Relaxed structures: CuAgBr2

In CuAgBr2, one Br atom in 16 was replaced by S or Te. All runs used one cell of 32 atoms, in which the atoms and the lattice relaxed.

S substituting for Br in CuAgBr2 (P-4m2), 1 in 16, relaxed in PBEsol:
{"group": "Fmm2", "cell": {"a": 16.04, "b": 16.042, "c": 12.231}, "sites": [["Ag", "8c", 0, 0.0931, 0.6288], ["Ag", "8c", 0, 0.1298, 0.1248], ["Ag", "16e", 0.243, 0.1248, 0.626], ["Br", "4a", 0, 0, 0.2606], ["Br", "8b", 0.25, 0.25, 0.2678], ["Br", "8c", 0, 0.2409, 0.7573], ["Br", "8d", 0.2472, 0, 0.7684], ["Br", "16e", 0.1204, 0.1263, 0.4815], ["Br", "16e", 0.1284, 0.1244, 0.9881], ["Cu", "8d", 0.1136, 0, 0.8725], ["Cu", "8d", 0.1251, 0, 0.3725], ["Cu", "16e", 0.1206, 0.2474, 0.8734], ["S", "4a", 0, 0, 0.7791]]}

Te substituting for Br in CuAgBr2 (P-4m2), 1 in 16, relaxed in PBEsol (doubtful):
{"group": "Fmm2", "cell": {"a": 16.212, "b": 16.243, "c": 12.272}, "sites": [["Ag", "8d", 0.1199, 0, 0.1256], ["Ag", "8d", 0.125, 0, 0.6305], ["Ag", "16e", 0.1236, 0.2431, 0.1224], ["Br", "4a", 0, 0, 0.4881], ["Br", "8b", 0.25, 0.25, 0.4842], ["Br", "8c", 0, 0.2473, 0.4814], ["Br", "8d", 0.2481, 0, 0.4863], ["Br", "16e", 0.1265, 0.1298, 0.7614], ["Br", "16e", 0.1265, 0.1239, 0.2694], ["Cu", "8c", 0, 0.1219, 0.3745], ["Cu", "8c", 0, 0.1258, 0.872], ["Cu", "16e", 0.248, 0.1236, 0.8769], ["Te", "4a", 0, 0, 0.9824]]}

Te substituting for Br in CuAgBr2 (P-4m2), 1 in 16, relaxed in r2SCAN:
{"group": "Fmm2", "cell": {"a": 16.373, "b": 16.413, "c": 12.555}, "sites": [["Ag", "8d", 0.1152, 0, 0.1268], ["Ag", "8d", 0.1268, 0, 0.6312], ["Ag", "16e", 0.123, 0.2391, 0.1214], ["Br", "4a", 0, 0, 0.49], ["Br", "8b", 0.25, 0.25, 0.4837], ["Br", "8c", 0, 0.2474, 0.4796], ["Br", "8d", 0.25, 0, 0.9866], ["Br", "16e", 0.1268, 0.1315, 0.76], ["Br", "16e", 0.1269, 0.123, 0.2719], ["Cu", "8c", 0, 0.1208, 0.3757], ["Cu", "8c", 0, 0.1249, 0.8704], ["Cu", "16e", 0.2466, 0.123, 0.8775], ["Te", "4a", 0, 0, 0.979]]}
